Relaxed structures: TiN

Biaxial strain was applied to TiN in the (111) plane. Positive strain is tensile. The atoms and the rest of the lattice relaxed, so that the only stress is the imposed one.

TiN (Fm-3m), -2.4% biaxial strain in the (111) plane, relaxed in r2SCAN (our DFT code):
{"group": "R-3m", "cell": {"a": 2.921, "c": 7.447}, "sites": [["N", "3b", 0, 0, 0.5], ["Ti", "3a", 0, 0, 0]]}

TiN (Fm-3m), -2.4% biaxial strain in the (111) plane, relaxed in PBEsol (our DFT code):
{"group": "R-3m", "cell": {"a": 2.901, "c": 7.404}, "sites": [["N", "3b", 0, 0, 0.5], ["Ti", "3a", 0, 0, 0]]}

TiN (Fm-3m), -2.4% biaxial strain in the (111) plane, relaxed in LDA (VASP):
{"group": "R-3m", "cell": {"a": 2.885, "c": 7.367}, "sites": [["N", "3b", 0, 0, 0.5], ["Ti", "3a", 0, 0, 0]]}

TiN (Fm-3m), -2.4% biaxial strain in the (111) plane, relaxed in r2SCAN-L (VASP):
{"group": "R-3m", "cell": {"a": 2.926, "c": 7.464}, "sites": [["N", "3b", 0, 0, 0.5], ["Ti", "3a", 0, 0, 0]]}

TiN (Fm-3m), -2.4% biaxial strain in the (111) plane, relaxed in LAK (VASP):
{"group": "R-3m", "cell": {"a": 2.953, "c": 7.538}, "sites": [["N", "3b", 0, 0, 0.5], ["Ti", "3a", 0, 0, 0]]}

TiN (Fm-3m), -2.4% biaxial strain in the (111) plane, relaxed in HSE06 (our DFT code):
{"group": "R-3m", "cell": {"a": 2.903, "c": 7.403}, "sites": [["N", "3b", 0, 0, 0.5], ["Ti", "3a", 0, 0, 0]]}

TiN (Fm-3m), -2.4% biaxial strain in the (111) plane, relaxed in HISS (our DFT code):
{"group": "R-3m", "cell": {"a": 2.894, "c": 7.379}, "sites": [["N", "3b", 0, 0, 0.5], ["Ti", "3a", 0, 0, 0]]}

TiN (Fm-3m), -1.2% biaxial strain in the (111) plane, relaxed in r2SCAN (our DFT code):
{"group": "R-3m", "cell": {"a": 2.957, "c": 7.389}, "sites": [["N", "3b", 0, 0, 0.5], ["Ti", "3a", 0, 0, 0]]}

TiN (Fm-3m), -1.2% biaxial strain in the (111) plane, relaxed in PBEsol (our DFT code):
{"group": "R-3m", "cell": {"a": 2.937, "c": 7.343}, "sites": [["N", "3b", 0, 0, 0.5], ["Ti", "3a", 0, 0, 0]]}

TiN (Fm-3m), -1.2% biaxial strain in the (111) plane, relaxed in LDA (VASP):
{"group": "R-3m", "cell": {"a": 2.921, "c": 7.303}, "sites": [["N", "3b", 0, 0, 0.5], ["Ti", "3a", 0, 0, 0]]}

TiN (Fm-3m), -1.2% biaxial strain in the (111) plane, relaxed in r2SCAN-L (VASP):
{"group": "R-3m", "cell": {"a": 2.962, "c": 7.404}, "sites": [["N", "3b", 0, 0, 0.5], ["Ti", "3a", 0, 0, 0]]}

TiN (Fm-3m), -1.2% biaxial strain in the (111) plane, relaxed in LAK (VASP):
{"group": "R-3m", "cell": {"a": 2.989, "c": 7.473}, "sites": [["N", "3b", 0, 0, 0.5], ["Ti", "3a", 0, 0, 0]]}

TiN (Fm-3m), -1.2% biaxial strain in the (111) plane, relaxed in HSE06 (our DFT code):
{"group": "R-3m", "cell": {"a": 2.939, "c": 7.343}, "sites": [["N", "3b", 0, 0, 0.5], ["Ti", "3a", 0, 0, 0]]}

TiN (Fm-3m), -1.2% biaxial strain in the (111) plane, relaxed in HISS (our DFT code):
{"group": "R-3m", "cell": {"a": 2.929, "c": 7.318}, "sites": [["N", "3b", 0, 0, 0.5], ["Ti", "3a", 0, 0, 0]]}

TiN (Fm-3m), +1.2% biaxial strain in the (111) plane, relaxed in r2SCAN (our DFT code):
{"group": "R-3m", "cell": {"a": 3.029, "c": 7.275}, "sites": [["N", "3b", 0, 0, 0.5], ["Ti", "3a", 0, 0, 0]]}

TiN (Fm-3m), +1.2% biaxial strain in the (111) plane, relaxed in PBEsol (our DFT code):
{"group": "R-3m", "cell": {"a": 3.008, "c": 7.222}, "sites": [["N", "3b", 0, 0, 0.5], ["Ti", "3a", 0, 0, 0]]}

TiN (Fm-3m), +1.2% biaxial strain in the (111) plane, relaxed in LDA (VASP):
{"group": "R-3m", "cell": {"a": 2.992, "c": 7.18}, "sites": [["N", "3b", 0, 0, 0.5], ["Ti", "3a", 0, 0, 0]]}

TiN (Fm-3m), +1.2% biaxial strain in the (111) plane, relaxed in r2SCAN-L (VASP):
{"group": "R-3m", "cell": {"a": 3.034, "c": 7.287}, "sites": [["N", "3b", 0, 0, 0.5], ["Ti", "3a", 0, 0, 0]]}

TiN (Fm-3m), +1.2% biaxial strain in the (111) plane, relaxed in LAK (VASP):
{"group": "R-3m", "cell": {"a": 3.062, "c": 7.352}, "sites": [["N", "3b", 0, 0, 0.5], ["Ti", "3a", 0, 0, 0]]}

TiN (Fm-3m), +1.2% biaxial strain in the (111) plane, relaxed in HSE06 (our DFT code):
{"group": "R-3m", "cell": {"a": 3.01, "c": 7.231}, "sites": [["N", "3b", 0, 0, 0.5], ["Ti", "3a", 0, 0, 0]]}

TiN (Fm-3m), +1.2% biaxial strain in the (111) plane, relaxed in HISS (our DFT code):
{"group": "R-3m", "cell": {"a": 3.0, "c": 7.208}, "sites": [["N", "3b", 0, 0, 0.5], ["Ti", "3a", 0, 0, 0]]}

TiN (Fm-3m), +2.4% biaxial strain in the (111) plane, relaxed in r2SCAN (our DFT code):
{"group": "R-3m", "cell": {"a": 3.065, "c": 7.22}, "sites": [["N", "3b", 0, 0, 0.5], ["Ti", "3a", 0, 0, 0]]}

TiN (Fm-3m), +2.4% biaxial strain in the (111) plane, relaxed in LDA (VASP):
{"group": "R-3m", "cell": {"a": 3.027, "c": 7.12}, "sites": [["N", "3b", 0, 0, 0.5], ["Ti", "3a", 0, 0, 0]]}

TiN (Fm-3m), +2.4% biaxial strain in the (111) plane, relaxed in r2SCAN-L (VASP):
{"group": "R-3m", "cell": {"a": 3.07, "c": 7.231}, "sites": [["N", "3b", 0, 0, 0.5], ["Ti", "3a", 0, 0, 0]]}

TiN (Fm-3m), +2.4% biaxial strain in the (111) plane, relaxed in LAK (VASP):
{"group": "R-3m", "cell": {"a": 3.098, "c": 7.289}, "sites": [["N", "3b", 0, 0, 0.5], ["Ti", "3a", 0, 0, 0]]}

TiN (Fm-3m), +2.4% biaxial strain in the (111) plane, relaxed in HSE06 (our DFT code):
{"group": "R-3m", "cell": {"a": 3.046, "c": 7.178}, "sites": [["N", "3b", 0, 0, 0.5], ["Ti", "3a", 0, 0, 0]]}

TiN (Fm-3m), +2.4% biaxial strain in the (111) plane, relaxed in HISS (our DFT code):
{"group": "R-3m", "cell": {"a": 3.036, "c": 7.156}, "sites": [["N", "3b", 0, 0, 0.5], ["Ti", "3a", 0, 0, 0]]}

TiN (Fm-3m), +2.4% biaxial strain in the (111) plane, other dimensions held, relaxed in r2SCAN (our DFT code):
{"group": "R-3m", "cell": {"a": 3.065, "c": 7.331}, "sites": [["N", "3b", 0, 0, 0.5], ["Ti", "3a", 0, 0, 0]]}

TiN (Fm-3m), +2.4% biaxial strain in the (111) plane, other dimensions held, relaxed in LDA (VASP):
{"group": "R-3m", "cell": {"a": 3.027, "c": 7.241}, "sites": [["N", "3b", 0, 0, 0.5], ["Ti", "3a", 0, 0, 0]]}

TiN (Fm-3m), +2.4% biaxial strain in the (111) plane, other dimensions held, relaxed in r2SCAN-L (VASP):
{"group": "R-3m", "cell": {"a": 3.07, "c": 7.344}, "sites": [["N", "3b", 0, 0, 0.5], ["Ti", "3a", 0, 0, 0]]}

TiN (Fm-3m), +2.4% biaxial strain in the (111) plane, other dimensions held, relaxed in LAK (VASP):
{"group": "R-3m", "cell": {"a": 3.098, "c": 7.41}, "sites": [["N", "3b", 0, 0, 0.5], ["Ti", "3a", 0, 0, 0]]}

TiN (Fm-3m), +2.4% biaxial strain in the (111) plane, other dimensions held, relaxed in HSE06 (our DFT code):
{"group": "R-3m", "cell": {"a": 3.046, "c": 7.286}, "sites": [["N", "3b", 0, 0, 0.5], ["Ti", "3a", 0, 0, 0]]}

TiN (Fm-3m), +2.4% biaxial strain in the (111) plane, other dimensions held, relaxed in HISS (our DFT code):
{"group": "R-3m", "cell": {"a": 3.036, "c": 7.262}, "sites": [["N", "3b", 0, 0, 0.5], ["Ti", "3a", 0, 0, 0]]}
